Nb12Al5SiC6 (P-62m)

Nb12Al5SiC6 was built from Nb2AlC (P63/mmc) by replacing 16.7% of the Al by Si in an ordered pattern.

r2SCAN: meta-GGA DFT (VASP), gave the structure
MACE-MPA-0: machine-learned potential, relaxed for itself
MS0: meta-GGA DFT (VASP), relaxed for itself

Computing times, on virtual CPUs of a shared Intel Xeon server
Method | k-points | One run
r2SCAN (VASP) | 6×6×2 | 4.7 min on 8 CPUs
r2SCAN+rVV10 (VASP) | 6×6×2 | 9.2 min on 8 CPUs
MS0 (VASP) | 6×6×2 | 2.9 min on 16 CPUs
MACE-MPA-0 | n/a | 1.1 s on 1 CPU
One run is the wall time to compute the 24-atom cell from scratch, at fixed geometry with those k-points, plus any analysis of its bands, orbitals and charges, which differs between methods.

The formation energy's elemental references include diamond-cubic C. MS0 is the first meta-GGA “made simple”. The density of states is a broadened average over interpolated bands, and can be 20% or more from the value at the Fermi level itself.

Property | Method and value
Formation energy (eV/atom) | r2SCAN gives −0.626, MACE-MPA-0 gives −0.561, MS0 gives −0.524
Volume per atom (Å³) | r2SCAN gives 14.39, MACE-MPA-0 gives 14.61, MS0 gives 14.32
Bulk modulus (GPa) | MACE-MPA-0 gives 167
Density of states within 0.4 eV of E_F (states/eV per atom) | r2SCAN gives 0.35, MS0 gives 0.35

It has no band gap in r2SCAN, and the states at the Fermi level are mainly Nb d.

At 0 K, MACE-MPA-0 finds no imaginary vibration at the zone centre. Its r2SCAN energy of mixing from Nb2AlC and Nb2SiC in the P63/mmc structure is +7 meV/atom.

data_Nb12Al5SiC6
_symmetry_space_group_name_H-M 'P-62m'
_symmetry_Int_Tables_number 189
_cell_length_a 5.386
_cell_length_b 5.386
_cell_length_c 13.744
_cell_angle_alpha 90
_cell_angle_beta 90
_cell_angle_gamma 120
loop_
_atom_site_label
_atom_site_fract_x
_atom_site_fract_y
_atom_site_fract_z
C1 0 0.6664 0.2475
Si1 0 0 0
Al1 0.3333 0.6667 0
Al2 0 0.3361 0.5
Nb1 0 0 0.3387
Nb2 0.3333 0.6667 0.3373
Nb3 0 0.3291 0.1563